Crystal record: NbMoAlC (P-6m2)

The starting structure is that of Nb2AlC (P6_3/mmc), with 1/2 of the Nb replaced by Mo in one ordered arrangement.

How was it computed?
PBE: plane-wave DFT (Quantum ESPRESSO), gave the structure
PET-OMAD-S: machine-learned potential, relaxed for itself

Computing times, on virtual CPUs of a shared server
Method | k-points | One run
PBE (Quantum ESPRESSO) | 15×15×3 | 76 s on 4 CPUs
r2SCAN (VASP) | 15×15×3 | not given
PET-OMAD-S | n/a | under 1 s on 1 CPU
One run is the wall time to compute the 8-atom cell from scratch, at fixed geometry with those k-points, plus any analysis of its bands, orbitals and charges, which differs between methods.

The density of states is a broadened average over interpolated bands, and can be 20% or more from the value at the Fermi level itself. The formation energy's elemental references include diamond-cubic C.

Where are the atoms?
{"space_group": "P-6m2 (No. 187)", "abc_angstrom": [3.077, 3.077, 13.649], "angles": [90, 90, 120], "sites": [["C", "2g", 0, 0, 0.2576], ["Al", "1d", 0.3333, 0.6667, 0.5], ["Al", "1e", 0.6667, 0.3333, 0], ["Nb", "2h", 0.3333, 0.6667, 0.1651], ["Mo", "2i", 0.6667, 0.3333, 0.3418]]}

What does the calculation predict?
Property | Method and value
Formation energy (eV/atom) | PBE gives −0.395, PET-OMAD-S gives −0.396
Bulk modulus (GPa) | PET-OMAD-S gives 173
Density of states within 0.4 eV of E_F (states/eV per atom) | PBE gives 0.48

What is known of its stability?
At 0 K, PET-OMAD-S finds no imaginary vibration in a supercell of 32 atoms.